Computed properties of Ge5CSi10 (P1)

This crystal was modelled from Sn3Si5 (Cm; itself made from Si by substitution) by replacing 83.3% of the Sn by Ge in an ordered pattern, then replacing Sn by C.

VASP relaxed the cell in PBEsol, with PBE PAW potentials (C, Si, Ge_d), a 520 eV cutoff, Gaussian smearing of 0.1 eV. A copy was also relaxed with the machine-learned potential PET-MAD-S 1.6.

Computing times, on virtual CPUs of a shared server
Method | k-points | One run
PBEsol (VASP) | 5×5×5 | 3.5 min on 8 CPUs
PET-MAD-S 1.6 | n/a | under 1 s on 1 CPU
One run is the wall time to compute the 16-atom cell from scratch, at fixed geometry with those k-points, plus any analysis of its bands, orbitals and charges, which differs between methods.

The density of states is a broadened average over interpolated bands, and can be 20% or more from the value at the Fermi level itself. The formation energy's elemental references include diamond-cubic C.

The crystal is triclinic, P1 (No. 1), with a = 6.563 Å, b = 7.591 Å, c = 7.596 Å, α = 119.9°, β = 90.1°, γ = 106.8°. Its sites are Si (0.357, 0.644, 0.541), (0.355, 0.075, 0.542), (0.243, 0.750, 0.870), (0.250, 0.246, 0.869), (0.930, 0.643, 0.320), (0.874, 0.122, 0.308), (0.856, 0.620, 0.811), (0.880, 0.127, 0.817), (0.768, 0.264, 0.132), (0.757, 0.750, 0.136); Ge (0.383, 0.131, 0.065), (0.365, 0.636, 0.093), (0.252, 0.255, 0.385), (0.746, 0.749, 0.612), (0.738, 0.236, 0.619); C (0.246, 0.752, 0.381).

Method | Formation energy (eV/atom) | Volume per atom (Å³) | Bulk modulus (GPa) | Density of states within 0.4 eV of E_F (states/eV per atom)
PBEsol | 0.108 | 19.31 | n/a | 0.07
PET-MAD-S 1.6 | 0.104 | 19.39 | 90 | n/a

It has no band gap in PBEsol, and the states at the Fermi level are mainly Si p and Ge p. The tight-binding model GFN1-xTB disagrees on the density of states within 0.4 eV of E_F, giving 0.28 states/eV per atom.

At 0 K, PET-MAD-S 1.6 finds no imaginary vibration in a supercell of 32 atoms. In PBEsol it is unstable against its elements.